NpAlGa (P3m1)

This crystal was built from NpGa2 (P6/mmm) by making a 2 + 2 superlattice of Ga and Al (0001) planes, then rearranging the Al and Ga atoms into a pattern of space group P3m1.

Method
Structure relaxed by PBEsol in our DFT code. Also run on that structure: the hybrid HSE06 (our DFT code).

Computing times, on virtual CPUs of a shared AMD EPYC server
Method | k-points | One run
PBEsol (our DFT code) | 8×8×3 | 1.9 min on 2 CPUs
HSE06 (our DFT code) | 8×8×3 | 8.6 min on 16 CPUs
HISS (our DFT code) | 8×8×3 | 16 min on 16 CPUs
One run is the wall time to compute the 12-atom cell from scratch, at fixed geometry with those k-points, plus any analysis of its bands, orbitals and charges, which differs between methods.

A machine-learned potential finds that this structure, once disturbed, distorts and gains at least 6 meV per atom. In compounds of U, Np and Pu the orbital moment opposes the spin and is usually the larger, so a spin moment doesn't compare with a measured moment. Several 5f metals to which DFT gives moments, such as δ-Pu and UAl2, really have no magnetic order. Spin-orbit coupling is strong in a 5f shell, and a method leaves it out unless its name or settings say otherwise. Spin-orbit coupling splits 5f bands by about 1 eV, so the gaps, masses and densities of states of a method without it are rough. PBEsol: Without a Hubbard U, the 5f levels lie too near the Fermi level, and PBEsol's volumes for magnetic 5f compounds are typically 4 to 5% below the measured ones. HSE06: A partly filled 5f shell can settle in one of several states, which need not be the lowest, nor the same in every cell. HSE06 tends to make a metal's bands too wide and its moments too large, so a GGA is often nearer to measurement. The density of states is a broadened average over interpolated bands, and can be 20% or more from the value at the Fermi level itself. Bulk NpAlGa (P3m1 order) was computed with parallel spins. At its relaxed geometry under PBEsol, the lower of two antiparallel starts ends about 30 meV per magnetic atom higher, and no other order was tried.

Structure
data_NpAlGa
_symmetry_space_group_name_H-M 'P3m1'
_symmetry_Int_Tables_number 156
_cell_length_a 4.74
_cell_length_b 4.74
_cell_length_c 11.056
_cell_angle_alpha 90
_cell_angle_beta 90
_cell_angle_gamma 120
loop_
_atom_site_label
_atom_site_fract_x
_atom_site_fract_y
_atom_site_fract_z
Al1 0.3333 0.6667 0.1221
Al2 0.3333 0.6667 0.3742
Ga1 0.3333 0.6667 0.6234
Ga2 0.3333 0.6667 0.8724
Al3 0.6667 0.3333 0.1221
Ga3 0.6667 0.3333 0.3743
Al4 0.6667 0.3333 0.6241
Ga4 0.6667 0.3333 0.8717
Np1 0 0 0.9921
Np2 0 0 0.2492
Np3 0 0 0.5021
Np4 0 0 0.7486

Properties
Method | Formation energy (eV/atom) | Spin moment per atom (μB) | Volume per atom (Å³) | Density of states within 0.4 eV of E_F (states/eV per atom)
PBEsol | −0.042 | 1.18 | 17.93 | 1.57
HSE06 | n/a | 1.36 | n/a | 0.53

It has no band gap in PBEsol, and the states at the Fermi level are mainly Np f. It has none in HSE06 or HISS either. LDA in our DFT code has no result, as it didn't converge within the allowed steps. r2SCAN in the program VASP has no result, as its relaxation didn't settle in 14 steps.

Stability
At 0 K, the machine-learned potential PET-OMat-S finds it unstable, with imaginary vibration in a supercell of 48 atoms (down to 29i cm⁻¹). In PBEsol another ordering, of space group P63/mmc, lies 6 meV/atom lower.